Relaxed structures: LiBaF3

In LiBaF3, every Li atom was replaced by Na, K or Ag. Each began in the structure of LiBaF3, and the atoms and the lattice relaxed within its symmetry.

LiBaF3 (Pm-3m), relaxed in AM05 (ABINIT):
{"group": "Pm-3m", "cell": {"a": 3.992}, "sites": [["Ba", "1a", 0, 0, 0], ["F", "3c", 0, 0.5, 0.5], ["Li", "1b", 0.5, 0.5, 0.5]]}

LiBaF3 (Pm-3m), relaxed in r2SCAN (GPAW):
{"group": "Pm-3m", "cell": {"a": 4.001}, "sites": [["Ba", "1a", 0, 0, 0], ["F", "3c", 0, 0.5, 0.5], ["Li", "1b", 0.5, 0.5, 0.5]]}

NaBaF3 (Pm-3m), unstable to distortion according to a learned potential, relaxed in AM05 (ABINIT):
{"group": "Pm-3m", "cell": {"a": 4.23}, "sites": [["Ba", "1a", 0, 0, 0], ["F", "3c", 0, 0.5, 0.5], ["Na", "1b", 0.5, 0.5, 0.5]]}

NaBaF3 (Pm-3m), unstable to distortion according to a learned potential, relaxed in r2SCAN (GPAW):
{"group": "Pm-3m", "cell": {"a": 4.218}, "sites": [["Ba", "1a", 0, 0, 0], ["F", "3c", 0, 0.5, 0.5], ["Na", "1b", 0.5, 0.5, 0.5]]}

KBaF3 (Pm-3m), unstable to distortion according to a learned potential, relaxed in AM05 (ABINIT):
{"group": "Pm-3m", "cell": {"a": 4.67}, "sites": [["Ba", "1a", 0, 0, 0], ["F", "3c", 0, 0.5, 0.5], ["K", "1b", 0.5, 0.5, 0.5]]}

KBaF3 (Pm-3m), unstable to distortion according to a learned potential, relaxed in r2SCAN (GPAW):
{"group": "Pm-3m", "cell": {"a": 4.648}, "sites": [["Ba", "1a", 0, 0, 0], ["F", "3c", 0, 0.5, 0.5], ["K", "1b", 0.5, 0.5, 0.5]]}

AgBaF3 (Pm-3m), unstable to distortion according to a learned potential, relaxed in PBEsol (Quantum ESPRESSO):
{"group": "Pm-3m", "cell": {"a": 4.489}, "sites": [["Ag", "1b", 0.5, 0.5, 0.5], ["Ba", "1a", 0, 0, 0], ["F", "3c", 0, 0.5, 0.5]]}

AgBaF3 (Pm-3m), unstable to distortion according to a learned potential, relaxed in AM05 (ABINIT):
{"group": "Pm-3m", "cell": {"a": 4.519}, "sites": [["Ag", "1b", 0.5, 0.5, 0.5], ["Ba", "1a", 0, 0, 0], ["F", "3c", 0, 0.5, 0.5]]}

AgBaF3 (Pm-3m), unstable to distortion according to a learned potential, relaxed in r2SCAN (GPAW):
{"group": "Pm-3m", "cell": {"a": 4.52}, "sites": [["Ag", "1b", 0.5, 0.5, 0.5], ["Ba", "1a", 0, 0, 0], ["F", "3c", 0, 0.5, 0.5]]}
